Magnetic moments of BaNd2MnS5 (I4/mcm)

The starting structure is Materials Project mp-16456.

Method
VASP relaxed the atoms and the lattice in PBE, with PBE PAW potentials (S, Mn_pv, Ba_sv_GW, Nd_3), a 520 eV cutoff, Gaussian smearing of 0.05 eV and 4×4×4 k-points along the computed cell's own vectors. The spins are collinear and spin–orbit coupling is left out, so no moment has an orbital part. An atom's moment is the part within a sphere round it, so the atoms' moments needn't add up to the cell's. In a test, such moments on V to Ni lay typically 0.2 to 0.4 μB from measured ordered moments. In a test, a search of spin orders like the one below ended with antiparallel spins for three in four known antiferromagnets, and with parallel ones for seven in eight ferromagnets.

Computing times, on virtual CPUs of a shared Intel Xeon server
Method | k-points | Work | Runs | Total CPU time
PBE (VASP) | 4×4×4 | 1 cell of 18 atoms, relaxed | 5 | 2.9 h
A total includes any relaxation, mostly from another method's geometry, and further runs for band edges, spin states, other properties or references, whose cells and meshes can differ.

The 4f electrons of Nd are frozen in the core, as in Nd³⁺, so no computed moment includes theirs. By Hund's rules the free ion has 3.27 μB, from spin and orbit together, and a crystal's field can lower that. The PBE formation energy is against the pure elements, each relaxed by the same method. It includes the fitted corrections of Wang et al. (2021) that the Materials Project uses: −0.503 eV for each S. In a test on known compounds, such values lay typically 0.05 eV per atom from measured enthalpies, and over 0.18 in one case of ten. It doesn't show whether the crystal is stable against other compounds.

Results
Property | Method and value
Net spin moment of the 18-atom cell, without the 4f electrons of Nd | PBE gives 0.00 μB
Formation energy | PBE gives −2.050 eV/atom
Volume | PBE gives 23.76 Å³ per atom

In PBE the state given has antiparallel spins that cancel, and a gap at the computed k-points. Its spins started with sizes of 5 μB on Mn. The crystal was first relaxed from a start with parallel spins, and one other pattern of signs was then tried at that geometry. That lay 56 meV per atom of Mn below the first state, so it was relaxed in its turn and is the one given. The first had parallel spins, with a net moment of 10.00 μB for this cell. An order that wasn't tried may lie lower. The relaxation kept the symmetry of the atoms and their starting spins. Any distortions of under 0.02 Å were then averaged out.

Structure
The crystal is tetragonal (I4/mcm). Its 18-atom cell in JSON:
{"lattice_angstrom": [[-3.9562, 3.9562, 6.8314], [3.9562, -3.9562, 6.8314], [3.9562, 3.9562, -6.8314]], "species": ["S", "S", "S", "S", "S", "S", "S", "S", "S", "S", "Mn", "Mn", "Ba", "Ba", "Nd", "Nd", "Nd", "Nd"], "fractional": [[0.4834, 0.9834, 0.1991], [0.2157, 0.7157, 0.1991], [0.5166, 0.0166, 0.8009], [0.0166, 0.2157, 0.5], [0.7157, 0.5166, 0.5], [0.9834, 0.7843, 0.5], [0.2843, 0.4834, 0.5], [0.7843, 0.2843, 0.8009], [0.5, 0.5, 0.0], [0.0, 0.0, 0.0], [0.75, 0.25, 0.5], [0.25, 0.75, 0.5], [0.25, 0.25, 0.0], [0.75, 0.75, 0.0], [0.3383, 0.1617, 0.5], [0.1617, 0.6617, 0.8234], [0.8383, 0.3383, 0.1766], [0.6617, 0.8383, 0.5]]}

Spin moments in μB, without the 4f electrons of Nd, in the same order of atoms:
PBE: 0.03 −0.03 −0.03 0.03 0.03 −0.03 −0.03 0.03 0.00 0.00 3.95 −3.95 0.00 0.00 0.00 0.00 0.00 0.00

Experiment
The measured lattice constant a is 7.8583 Å (Wakeshima and Hinatsu, 2001), while PBE gives 7.912 Å. The measured lattice constant c is 13.7807 Å (Wakeshima and Hinatsu, 2001), while PBE gives 13.663 Å.